Relaxed structures: GaAlN2

Films of GaAlN2 with (11-20) faces were cut to different thicknesses. Each has the bulk's composition, and bare surfaces. Indices refer to the conventional cell of the ordered crystal (R-3m). On the cubic axes of the simpler crystal in which Al and Ga aren't told apart, (11-20) is of the type {110}. The in-plane lattice was held at the bulk's, and all atoms relaxed.

The (11-20) surface of GaAlN2 (R-3m), 4.4 Å film, relaxed in PBEsol (VASP):
24
Lattice="9.7084 0.0001 0 -0.8805 4.9868 0 0 0 15.9238" pbc="T T F"
Ga 8.355 0.488 6.485
N -0.44 2.493 6.542
Ga 0.472 4.499 6.485
N 4.854 0 6.56
N 2.29 1.367 6.554
Al 5.719 1.781 6.624
Al 3.109 3.206 6.624
N 6.538 3.62 6.554
N 0 0 7.962
Al 3.541 0.673 7.962
N 7 1.136 7.962
Ga 0.89 1.934 7.962
N 4.414 2.493 7.962
Ga 7.938 3.053 7.962
N 1.828 3.851 7.962
Al 5.287 4.314 7.962
Al 5.719 1.781 9.3
Al 3.109 3.206 9.3
N 4.854 0 9.364
Ga 8.355 0.488 9.439
N 2.29 1.367 9.369
N -0.44 2.493 9.382
N 6.538 3.62 9.369
Ga 0.472 4.499 9.439

The (11-20) surface of GaAlN2 (R-3m), 5.8 Å film, relaxed in PBEsol (VASP):
32
Lattice="9.7084 0.0001 0 -0.8805 4.9868 0 0 0 17.3856" pbc="T T F"
Ga 8.341 0.549 6.549
N 2.298 1.335 6.54
N -0.44 2.493 6.504
N 6.53 3.652 6.54
Ga 0.487 4.438 6.549
N 4.854 0 6.589
Al 5.705 1.806 6.698
Al 3.123 3.181 6.698
Al 3.539 0.648 7.835
Ga 0.894 1.891 7.783
Ga 7.934 3.096 7.783
Al 5.289 4.339 7.835
N 0 0 7.868
N 7.018 1.178 7.922
N 4.414 2.493 7.939
N 1.81 3.809 7.922
N 4.854 0 9.447
N 2.25 1.316 9.463
N -0.44 2.493 9.518
N 6.577 3.671 9.463
Ga 8.374 0.602 9.602
Al 5.73 1.845 9.551
Al 3.098 3.142 9.551
Ga 0.453 4.384 9.602
Al 3.563 0.688 10.687
Al 5.265 4.299 10.687
N 6.97 1.158 10.846
Ga 0.927 1.945 10.836
N 4.414 2.493 10.796
Ga 7.901 3.042 10.836
N 1.858 3.828 10.846
N 0 0 10.882

The (11-20) surface of GaAlN2 (R-3m), 7.3 Å film, relaxed in PBEsol (VASP):
40
Lattice="9.7084 0.0001 0 -0.8805 4.9868 0 0 0 18.8475" pbc="T T F"
Ga 8.33 0.532 6.502
N -0.44 2.493 6.507
Ga 0.498 4.455 6.502
N 4.854 0 6.605
N 2.304 1.329 6.561
N 6.524 3.658 6.561
Al 5.695 1.799 6.675
Al 3.133 3.187 6.675
Ga 0.891 1.896 7.841
Ga 7.937 3.091 7.841
N 0 0 7.89
Al 3.545 0.643 7.924
N 7.004 1.191 7.943
N 1.824 3.796 7.943
Al 5.283 4.344 7.924
N 4.414 2.493 7.97
N 4.854 0 9.424
Ga 8.369 0.604 9.424
N 2.282 1.273 9.424
Al 5.729 1.86 9.424
N -0.44 2.493 9.424
Al 3.099 3.127 9.424
N 6.546 3.714 9.424
Ga 0.459 4.383 9.424
Al 3.545 0.643 10.923
N 7.004 1.191 10.905
N 4.414 2.493 10.877
N 1.824 3.796 10.905
Al 5.283 4.344 10.923
N 0 0 10.957
Ga 0.891 1.896 11.006
Ga 7.937 3.091 11.006
N 4.854 0 12.243
Al 5.695 1.799 12.172
Al 3.133 3.187 12.172
Ga 8.33 0.532 12.345
N 2.304 1.329 12.287
N -0.44 2.493 12.341
N 6.524 3.658 12.287
Ga 0.498 4.455 12.345
